Computed properties of WMoSTe3 (C2/m)

The starting structure is that of MoTe2 (P6_3/mmc), with 1/4 of the Te replaced by S and 1/2 of the Mo replaced by W in one ordered arrangement.

Method
VASP relaxed the cell in rVV10, with PBE PAW potentials (S, Mo_sv, Te, W_sv), a 450 eV cutoff, Gaussian smearing of 0.02 eV. That geometry also served for the hybrid HSE06 (our DFT code) and r2SCAN (our DFT code).

Computing times, on virtual CPUs of a shared Intel Xeon (Granite Rapids) server
Method | k-points | One run
rVV10 (VASP) | 8×5×8 | not given
r2SCAN (our DFT code) | 8×5×8 | 4.4 min on 2 CPUs
HSE06 (our DFT code) | 4×3×4 | 5.8 min on 4 CPUs
One run is the wall time to compute the 12-atom cell from scratch, at fixed geometry with those k-points, plus any analysis of its bands, orbitals and charges, which differs between methods.

The HSE06 k-mesh misses a band edge, which was reached by a step of 0.31 eV along the rVV10 bands. Spin-orbit coupling is left out of the properties listed below, though the crystal holds Te and W. The formation energy's elemental references include the S8 molecule. The geometry comes from the rVV10 functional, which tends to make lattice constants too large, by up to about 3%.

Properties
Band gap (eV): rVV10 gives 0.46, HSE06 gives 0.93, r2SCAN gives 0.59
Formation energy (eV/atom): rVV10 gives −0.257
Volume per atom (Å³): rVV10 gives 24.64
Harmonic-mean hole mass (m_e): r2SCAN gives 1.44

In rVV10 the gap is indirect. LDA in our DFT code disagrees on the harmonic-mean hole mass, giving 2.09 m_e.

Structure
data_WMoSTe3
_symmetry_space_group_name_H-M 'C2/m'
_symmetry_Int_Tables_number 12
_cell_length_a 28.098
_cell_length_b 3.513
_cell_length_c 6.047
_cell_angle_alpha 90
_cell_angle_beta 97.87
_cell_angle_gamma 90
loop_
_atom_site_label
_atom_site_fract_x
_atom_site_fract_y
_atom_site_fract_z
S1 0.5669 0 0.2999
Mo1 0.1194 0 0.4876
Te1 0.0515 0 0.7863
Te2 0.3113 0 0.6224
Te3 0.8157 0 0.127
W1 0.6182 0 0.0096